Relaxed structures: MgPt3N3F3

Biaxial strain was applied to MgPt3N3F3 in the (001) plane. Positive strain is tensile. Indices refer to the conventional cell of the ordered crystal (Pm). The atoms and the rest of the lattice relaxed, so that the only stress is the imposed one.

MgPt3N3F3 (Pm), -1% biaxial strain in the (001) plane, relaxed in PBE (VASP):
{"group": "Pm", "cell": {"a": 6.27, "b": 2.99, "c": 7.709, "beta": 108.11}, "sites": [["F", "1a", 0.0698, 0, 0.274], ["F", "1a", 0.915, 0, 0.7268], ["F", "1b", 0.7962, 0.5, 0.4268], ["Mg", "1a", 0.0194, 0, 0.5118], ["N", "1a", 0.2831, 0, 0.9892], ["N", "1a", 0.6681, 0, 0.9598], ["N", "1b", 0.2953, 0.5, 0.6446], ["Pt", "1a", 0.9844, 0, 0.0001], ["Pt", "1b", 0.454, 0.5, 0.9292], ["Pt", "1b", 0.5148, 0.5, 0.5377]]}

MgPt3N3F3 (Pm), -2% biaxial strain in the (001) plane, relaxed in PBE (VASP):
{"group": "Pm", "cell": {"a": 6.207, "b": 2.959, "c": 7.753, "beta": 108.28}, "sites": [["F", "1a", 0.0682, 0, 0.274], ["F", "1a", 0.9183, 0, 0.7291], ["F", "1b", 0.7934, 0.5, 0.4247], ["Mg", "1a", 0.0191, 0, 0.5122], ["N", "1a", 0.2868, 0, 0.9941], ["N", "1a", 0.6681, 0, 0.9563], ["N", "1b", 0.2937, 0.5, 0.6449], ["Pt", "1a", 0.986, 0, 0.0016], ["Pt", "1b", 0.4534, 0.5, 0.9269], ["Pt", "1b", 0.513, 0.5, 0.5363]]}

MgPt3N3F3 (Pm), -3% biaxial strain in the (001) plane, relaxed in PBE (VASP):
{"group": "Pm", "cell": {"a": 6.145, "b": 2.929, "c": 7.818, "beta": 109.16}, "sites": [["F", "1a", 0.062, 0, 0.273], ["F", "1a", 0.9265, 0, 0.7317], ["F", "1b", 0.7882, 0.5, 0.4219], ["Mg", "1a", 0.0177, 0, 0.5116], ["N", "1a", 0.2957, 0, 0.0072], ["N", "1a", 0.6659, 0, 0.9472], ["N", "1b", 0.2934, 0.5, 0.6447], ["Pt", "1a", 0.9879, 0, 0.0025], ["Pt", "1b", 0.4518, 0.5, 0.9256], ["Pt", "1b", 0.5109, 0.5, 0.5346]]}

MgPt3N3F3 (Pm), -3% biaxial strain in the (001) plane, other dimensions held, relaxed in PBE (VASP):
{"group": "Pm", "cell": {"a": 6.144, "b": 2.929, "c": 7.653, "beta": 107.65}, "sites": [["F", "1a", 0.0752, 0, 0.2778], ["F", "1a", 0.9157, 0, 0.7298], ["F", "1b", 0.7923, 0.5, 0.4184], ["Mg", "1a", 0.0188, 0, 0.5135], ["N", "1a", 0.288, 0, 0.9974], ["N", "1a", 0.6688, 0, 0.958], ["N", "1b", 0.2906, 0.5, 0.6439], ["Pt", "1a", 0.9867, 0, 0.0046], ["Pt", "1b", 0.453, 0.5, 0.9254], ["Pt", "1b", 0.5109, 0.5, 0.5312]]}
